Relaxed structures: In3AlP2As2

In In3AlP2As2, a fraction x of the As atoms was replaced by Sb. Every composition used one cell of 8 atoms with 2 of these sites, and the atoms and the lattice relaxed.

In3AlP2SbAs (Cm), relaxed in PBEsol (VASP):
{"group": "Cm", "cell": {"a": 8.487, "b": 8.434, "c": 5.996, "beta": 90.28}, "sites": [["Al", "2a", 0.0106, 0.5, 0.7274], ["As", "2a", 0.2385, 0.5, 0.9905], ["In", "2a", 0.4913, 0.5, 0.7397], ["In", "4b", 0.2485, 0.2565, 0.2674], ["P", "4b", 0.4999, 0.2407, 0.51], ["Sb", "2a", 0.2628, 0, 0.9878]]}

In3AlP2SbAs (Cm), relaxed in LDA (CP2K):
{"group": "Cm", "cell": {"a": 8.421, "b": 8.372, "c": 5.948, "beta": 90.23}, "sites": [["Al", "2a", 0.0099, 0.5, 0.7289], ["As", "2a", 0.2384, 0.5, 0.9901], ["In", "2a", 0.4915, 0.5, 0.7392], ["In", "4b", 0.2488, 0.2565, 0.2668], ["P", "4b", 0, 0.2597, 0.5102], ["Sb", "2a", 0.2625, 0, 0.9879]]}
